NbTi3Si2Ge2 (Pm)

The starting structure is that of TiSi (Pmm2), with 1/2 of the Si replaced by Ge and 1/4 of the Ti replaced by Nb in one ordered arrangement.

The geometry is from PBE (420 eV cutoff) under symmetry constraints. Single-point runs followed with r2SCAN+D3(BJ). Values from the machine-learned potential PET-MAD-S 1.6 follow a separate relaxation.

Computing times, on virtual CPUs of a shared Intel Xeon (Granite Rapids) server
Method | k-points | One run
PBE | 8×9×5 | 2.1 min on 1 CPU
r2SCAN+D3(BJ) | 8×9×5 | 2.9 min on 1 CPU
PET-MAD-S 1.6 | n/a | under 1 s on 1 CPU
One run is the wall time to compute the 8-atom cell from scratch, at fixed geometry with those k-points, plus any analysis of its bands, orbitals and charges, which differs between methods.

The relaxed crystal lies within 0.1 Å of the higher symmetry Pmm2. In a test of crystals so near a higher symmetry, about one in twenty had stopped over 1 meV per atom short of its minimum. The density of states is a broadened average over interpolated bands, and can be 20% or more from the value at the Fermi level itself.

Property | Method and value
Formation energy (eV/atom) | PBE gives −0.443, PET-MAD-S 1.6 gives −0.465
Volume per atom (Å³) | PBE gives 15.75, PET-MAD-S 1.6 gives 15.72
Bulk modulus (GPa) | PET-MAD-S 1.6 gives 121
Density of states at E_F (states/eV per atom) | PBE gives 0.64, r2SCAN+D3(BJ) gives 0.58

It has no band gap in PBE, and the states at the Fermi level are mainly Ti d.

At 0 K, PET-MAD-S 1.6 finds no imaginary vibration in a supercell of 32 atoms.

The crystal is monoclinic, Pm (No. 6), with a = 4.582 Å, b = 3.636 Å, c = 7.561 Å, β = 90.0°. Its sites are Si 1a (0.443, 0, 0.245), 1b (0.948, 1/2, 0.751); Ti 1a (0.951, 0, 0.507), 1b (0.451, 1/2, 0.008), 1a (0.951, 0, 0.993); Ge 1a (0.450, 0, 0.755), 1b (0.948, 1/2, 0.249); Nb 1b (0.451, 1/2, 0.491).